Trigonal SrMg2AsP from first principles

This crystal was modelled from SrMg2As2 (P-3m1) by making a 2 + 2 superlattice of As and P (0001) planes.

Structure relaxed by r2SCAN in the program VASP. Also run on that structure: the hybrid HSE06 (VASP).

Computing times, on virtual CPUs of a shared Intel Xeon server
Method | k-points | One run
r2SCAN (VASP) | 6×6×2 | not given
GLLB-SC (GPAW) | 6×6×2 | 1.8 min on 2 CPUs
B1WC (VASP) | 4×4×1 | not given
HSE06 (VASP) | 4×4×1 | not given
One run is the wall time to compute the 10-atom cell from scratch, at fixed geometry with those k-points, plus any analysis of its bands, orbitals and charges, which differs between methods.

The formation energy's elemental references include orthorhombic P. For the thermal conductivity, force constants were fitted to randomly displaced supercells, with k-meshes of their own, for the phonons' Boltzmann equation with three-phonon, four-phonon and isotope scattering. The crystal is perfect, ordered and at its 0 K volume, and conduction and scattering by electrons are left out. With r2SCAN or PBEsol, half of about 90 measured crystals came within a fifth and nine in ten within a factor of 2, not counting the softest and most anharmonic, for which no value is given. Where no program gave Born charges under r2SCAN, PBEsol's were used, which in eleven tests changed a value by up to 4%. A random alloy can conduct several times less than an ordered one, and tens of times less if its masses differ widely. A learned potential lacks long-range dipole forces, and is typically 10 to 25% from DFT.

Trigonal, P-3m1 (No. 164), with a = 4.353 Å, c = 14.674 Å
Mg 2d (1/3, 2/3, 0.1902), 2d (2/3, 1/3, 0.3183)
P 2d (1/3, 2/3, 0.3693)
As 2d (2/3, 1/3, 0.1339)
Sr 1a (0, 0, 0), 1b (0, 0, 1/2)

Property | Method and value
Band gap (eV) | r2SCAN gives 1.66, HSE06 gives 1.94
Formation energy (eV/atom) | r2SCAN gives −1.155
Volume per atom (Å³) | r2SCAN gives 24.07
Mean lattice thermal conductivity at 300 K (W/(m K)) | r2SCAN gives 6.54

In r2SCAN the gap is indirect; the valence edge is mainly As p. GLLB-SC in the program GPAW disagrees on the band gap, giving 2.70 eV.

At 0 K, r2SCAN finds no imaginary vibration at the zone centre.